Relaxed structures: SrCu2O3

In SrCu2O3, every Cu atom was replaced by Co, Zn or Cd. Each began in the structure of SrCu2O3, and the atoms and the lattice relaxed within its symmetry.

SrCu2O3 (Cmmm), relaxed in vdW-DF3-opt1 (Quantum ESPRESSO):
{"group": "Cmmm", "cell": {"a": 3.933, "b": 11.481, "c": 3.457}, "sites": [["Cu", "4j", 0, 0.335, 0.5], ["O", "2c", 0, 0.5, 0.5], ["O", "4j", 0, 0.1703, 0.5], ["Sr", "2a", 0, 0, 0]]}

SrCu2O3 (Cmmm), relaxed in HSE12s (our DFT code):
{"group": "Cmmm", "cell": {"a": 3.938, "b": 11.401, "c": 3.508}, "sites": [["Cu", "4j", 0, 0.3347, 0.5], ["O", "2c", 0, 0.5, 0.5], ["O", "4j", 0, 0.1697, 0.5], ["Sr", "2a", 0, 0, 0]]}

SrZn2O3 (Cmmm), unstable to distortion according to a learned potential, relaxed in PBEsol (our DFT code):
{"group": "Cmmm", "cell": {"a": 4.164, "b": 11.545, "c": 3.431}, "sites": [["O", "2c", 0, 0.5, 0.5], ["O", "4j", 0, 0.1671, 0.5], ["Sr", "2a", 0, 0, 0], ["Zn", "4j", 0, 0.3327, 0.5]]}

SrZn2O3 (Cmmm), unstable to distortion according to a learned potential, relaxed in HSE06 (our DFT code):
{"group": "Cmmm", "cell": {"a": 4.167, "b": 11.615, "c": 3.482}, "sites": [["O", "2c", 0, 0.5, 0.5], ["O", "4j", 0, 0.1674, 0.5], ["Sr", "2a", 0, 0, 0], ["Zn", "4j", 0, 0.3327, 0.5]]}

SrZn2O3 (Cmmm), unstable to distortion according to a learned potential, relaxed in HSE12s (our DFT code):
{"group": "Cmmm", "cell": {"a": 4.118, "b": 11.642, "c": 3.463}, "sites": [["O", "2c", 0, 0.5, 0.5], ["O", "4j", 0, 0.1676, 0.5], ["Sr", "2a", 0, 0, 0], ["Zn", "4j", 0, 0.3329, 0.5]]}

SrCd2O3 (Cmmm), unstable to distortion according to a learned potential, relaxed in r2SCAN (our DFT code):
{"group": "Cmmm", "cell": {"a": 4.476, "b": 12.661, "c": 3.417}, "sites": [["Cd", "4j", 0, 0.3311, 0.5], ["O", "2c", 0, 0.5, 0.5], ["O", "4j", 0, 0.1587, 0.5], ["Sr", "2a", 0, 0, 0]]}

SrCd2O3 (Cmmm), unstable to distortion according to a learned potential, relaxed in PBEsol (our DFT code):
{"group": "Cmmm", "cell": {"a": 4.472, "b": 12.556, "c": 3.399}, "sites": [["Cd", "4j", 0, 0.3308, 0.5], ["O", "2c", 0, 0.5, 0.5], ["O", "4j", 0, 0.1579, 0.5], ["Sr", "2a", 0, 0, 0]]}

SrCd2O3 (Cmmm), unstable to distortion according to a learned potential, relaxed in vdW-DF3-opt1 (Quantum ESPRESSO):
{"group": "Cmmm", "cell": {"a": 4.492, "b": 12.644, "c": 3.377}, "sites": [["Cd", "4j", 0, 0.3306, 0.5], ["O", "2c", 0, 0.5, 0.5], ["O", "4j", 0, 0.1575, 0.5], ["Sr", "2a", 0, 0, 0]]}

SrCd2O3 (Cmmm), unstable to distortion according to a learned potential, relaxed in HSE06 (our DFT code):
{"group": "Cmmm", "cell": {"a": 4.498, "b": 12.579, "c": 3.465}, "sites": [["Cd", "4j", 0, 0.3313, 0.5], ["O", "2c", 0, 0.5, 0.5], ["O", "4j", 0, 0.1589, 0.5], ["Sr", "2a", 0, 0, 0]]}

SrCd2O3 (Cmmm), unstable to distortion according to a learned potential, relaxed in HSE12s (our DFT code):
{"group": "Cmmm", "cell": {"a": 4.461, "b": 12.575, "c": 3.444}, "sites": [["Cd", "4j", 0, 0.3316, 0.5], ["O", "2c", 0, 0.5, 0.5], ["O", "4j", 0, 0.1594, 0.5], ["Sr", "2a", 0, 0, 0]]}

SrCd2O3 (Cmmm), unstable to distortion according to a learned potential, relaxed in BLYP (SIESTA):
{"group": "Cmmm", "cell": {"a": 4.651, "b": 12.805, "c": 3.569}, "sites": [["Cd", "4j", 0, 0.3305, 0.5], ["O", "2c", 0, 0.5, 0.5], ["O", "4j", 0, 0.1572, 0.5], ["Sr", "2a", 0, 0, 0]]}

SrCd2O3 (Cmmm), held on the lattice of SrCu2O3, relaxed in r2SCAN (our DFT code):
{"group": "Cmmm", "cell": {"a": 3.927, "b": 11.478, "c": 3.512}, "sites": [["Cd", "4j", 0, 0.3266, 0.5], ["O", "2c", 0, 0.5, 0.5], ["O", "4j", 0, 0.1436, 0.5], ["Sr", "2a", 0, 0, 0]]}

SrCd2O3 (Cmmm), held on the lattice of SrCu2O3, relaxed in PBEsol (our DFT code):
{"group": "Cmmm", "cell": {"a": 3.911, "b": 11.433, "c": 3.492}, "sites": [["Cd", "4j", 0, 0.3262, 0.5], ["O", "2c", 0, 0.5, 0.5], ["O", "4j", 0, 0.1421, 0.5], ["Sr", "2a", 0, 0, 0]]}

SrCd2O3 (Cmmm), held on the lattice of SrCu2O3, relaxed in HSE06 (our DFT code):
{"group": "Cmmm", "cell": {"a": 3.948, "b": 11.456, "c": 3.53}, "sites": [["Cd", "4j", 0, 0.3271, 0.5], ["O", "2c", 0, 0.5, 0.5], ["O", "4j", 0, 0.1447, 0.5], ["Sr", "2a", 0, 0, 0]]}

SrCd2O3 (Cmmm), held on the lattice of SrCu2O3, relaxed in HSE12s (our DFT code):
{"group": "Cmmm", "cell": {"a": 3.938, "b": 11.401, "c": 3.507}, "sites": [["Cd", "4j", 0, 0.3273, 0.5], ["O", "2c", 0, 0.5, 0.5], ["O", "4j", 0, 0.1454, 0.5], ["Sr", "2a", 0, 0, 0]]}
